Relaxed structures: Zn4SnSe4Te

In Zn4SnSe4Te, every Zn atom was replaced by Mg, Hg or Pb. Each began in the structure of Zn4SnSe4Te, and the atoms and the lattice relaxed within its symmetry.

Zn4SnSe4Te (R3m), relaxed in rev-vdW-DF2 (VASP):
{"group": "R3m", "cell": {"a": 4.05, "c": 54.694}, "sites": [["Se", "3a", 0, 0, 0.0907], ["Se", "3a", 0, 0, 0.4869], ["Se", "3a", 0, 0, 0.695], ["Se", "3a", 0, 0, 0.8826], ["Sn", "3a", 0, 0, 0.6008], ["Te", "3a", 0, 0, 0.2999], ["Zn", "3a", 0, 0, 0.0166], ["Zn", "3a", 0, 0, 0.2048], ["Zn", "3a", 0, 0, 0.4133], ["Zn", "3a", 0, 0, 0.8094]]}

Mg4SnSe4Te (R3m), relaxed in rev-vdW-DF2 (VASP):
{"group": "R3m", "cell": {"a": 3.998, "c": 49.832}, "sites": [["Mg", "3a", 0, 0, 0.0078], ["Mg", "3a", 0, 0, 0.1949], ["Mg", "3a", 0, 0, 0.4035], ["Mg", "3a", 0, 0, 0.7992], ["Se", "3a", 0, 0, 0.1005], ["Se", "3a", 0, 0, 0.4962], ["Se", "3a", 0, 0, 0.7048], ["Se", "3a", 0, 0, 0.8911], ["Sn", "3a", 0, 0, 0.5967], ["Te", "3a", 0, 0, 0.3052]]}

Mg4SnSe4Te (R3m), relaxed in vdW-DF-C09 (SIESTA):
{"group": "R3m", "cell": {"a": 4.006, "c": 49.853}, "sites": [["Mg", "3a", 0, 0, 0.0076], ["Mg", "3a", 0, 0, 0.195], ["Mg", "3a", 0, 0, 0.4034], ["Mg", "3a", 0, 0, 0.7992], ["Se", "3a", 0, 0, 0.1006], ["Se", "3a", 0, 0, 0.4964], ["Se", "3a", 0, 0, 0.7048], ["Se", "3a", 0, 0, 0.8913], ["Sn", "3a", 0, 0, 0.5967], ["Te", "3a", 0, 0, 0.3051]]}

Hg4SnSe4Te (R3m), unstable to distortion according to a learned potential, relaxed in rev-vdW-DF2 (VASP):
{"group": "R3m", "cell": {"a": 4.158, "c": 50.721}, "sites": [["Hg", "3a", 0, 0, 0.201], ["Hg", "3a", 0, 0, 0.5972], ["Hg", "3a", 0, 0, 0.8046], ["Hg", "3a", 0, 0, 0.9939], ["Se", "3a", 0, 0, 0.1025], ["Se", "3a", 0, 0, 0.298], ["Se", "3a", 0, 0, 0.5005], ["Se", "3a", 0, 0, 0.8992], ["Sn", "3a", 0, 0, 0.4033], ["Te", "3a", 0, 0, 0.6998]]}

Hg4SnSe4Te (R3m), unstable to distortion according to a learned potential, relaxed in vdW-DF-C09 (SIESTA):
{"group": "R3m", "cell": {"a": 4.125, "c": 49.998}, "sites": [["Hg", "3a", 0, 0, 0.0065], ["Hg", "3a", 0, 0, 0.1952], ["Hg", "3a", 0, 0, 0.403], ["Hg", "3a", 0, 0, 0.799], ["Se", "3a", 0, 0, 0.1008], ["Se", "3a", 0, 0, 0.4987], ["Se", "3a", 0, 0, 0.7029], ["Se", "3a", 0, 0, 0.8957], ["Sn", "3a", 0, 0, 0.5967], ["Te", "3a", 0, 0, 0.3016]]}

Pb4SnSe4Te (R3m), relaxed in rev-vdW-DF2 (VASP):
{"group": "R3m", "cell": {"a": 4.391, "c": 53.772}, "sites": [["Pb", "3a", 0, 0, 0.0024], ["Pb", "3a", 0, 0, 0.1993], ["Pb", "3a", 0, 0, 0.4013], ["Pb", "3a", 0, 0, 0.8003], ["Se", "3a", 0, 0, 0.1009], ["Se", "3a", 0, 0, 0.5], ["Se", "3a", 0, 0, 0.7018], ["Se", "3a", 0, 0, 0.8991], ["Sn", "3a", 0, 0, 0.5964], ["Te", "3a", 0, 0, 0.2984]]}

Pb4SnSe4Te (R3m), relaxed in vdW-DF-C09 (SIESTA):
{"group": "R3m", "cell": {"a": 4.382, "c": 53.606}, "sites": [["Pb", "3a", 0, 0, 0.1997], ["Pb", "3a", 0, 0, 0.5987], ["Pb", "3a", 0, 0, 0.8007], ["Pb", "3a", 0, 0, 0.9976], ["Se", "3a", 0, 0, 0.1009], ["Se", "3a", 0, 0, 0.2982], ["Se", "3a", 0, 0, 0.5001], ["Se", "3a", 0, 0, 0.8991], ["Sn", "3a", 0, 0, 0.4034], ["Te", "3a", 0, 0, 0.7015]]}
